Hf2PdSi2 (Immm)

Hf2PdSi2 was built from Zr2PdSi2 (Immm) by replacing Zr by Hf.

We optimised the atoms and lattice with plane-wave r2SCAN in our DFT code, keeping the symmetry. For comparison we relaxed it with the hybrid HSE06 (our DFT code), PBEsol (our DFT code) and the machine-learned potential PET-OMat-S.

Computing times, on virtual CPUs of a shared AMD EPYC server
Method | k-points | One run
r2SCAN (our DFT code) | 11×11×11 | 82 s on 1 CPU
PBEsol (our DFT code) | 11×11×11 | 64 s on 1 CPU
mBEEF (VASP) | 11×11×11 | not given
r2SCAN+SOC (our DFT code) | 11×11×11 | 94 s on 2 CPUs
HSE06 (our DFT code) | 9×9×9 | 35 s on 8 CPUs
PET-OMat-S | n/a | under 1 s on 1 CPU
One run is the wall time to compute the 5-atom cell from scratch, at fixed geometry with those k-points, plus any analysis of its bands, orbitals and charges, which differs between methods.

HSE06 tends to make a metal's bands too wide and its moments too large, so a GGA is often nearer to measurement. The density of states is a broadened average over interpolated bands, and can be 20% or more from the value at the Fermi level itself.

data_Hf2PdSi2
_symmetry_space_group_name_H-M 'Immm'
_symmetry_Int_Tables_number 71
_cell_length_a 3.792
_cell_length_b 5.371
_cell_length_c 8.09
_cell_angle_alpha 90
_cell_angle_beta 90
_cell_angle_gamma 90
loop_
_atom_site_label
_atom_site_fract_x
_atom_site_fract_y
_atom_site_fract_z
Si1 0 0.2813 0
Hf1 0 0 0.2962
Pd1 0.5 0 0

Property | Method and value
Formation energy (eV/atom) | r2SCAN gives −0.885, HSE06 gives −0.955, PBEsol gives −0.928, PET-OMat-S gives −0.853
Volume per atom (Å³) | r2SCAN gives 16.48, HSE06 gives 16.53, PBEsol gives 16.23, PET-OMat-S gives 16.71
Bulk modulus (GPa) | HSE06 gives 171, PBEsol gives 173, PET-OMat-S gives 153
Density of states at E_F (states/eV per atom) | r2SCAN gives 0.49, HSE06 gives 0.40, PBEsol gives 0.54
Shear modulus (GPa) | HSE06 gives 103, PBEsol gives 101, PET-OMat-S gives 84
Debye temperature from elasticity (K) | HSE06 gives 407, PBEsol gives 402, PET-OMat-S gives 369
Highest phonon at Γ (cm⁻¹) | r2SCAN gives 461, HSE06 gives 458, PBEsol gives 465, PET-OMat-S gives 436

It has no band gap in r2SCAN, and the states at the Fermi level are mainly Hf d. It has none in HSE06 either.

At 0 K, r2SCAN finds no imaginary vibration at the zone centre.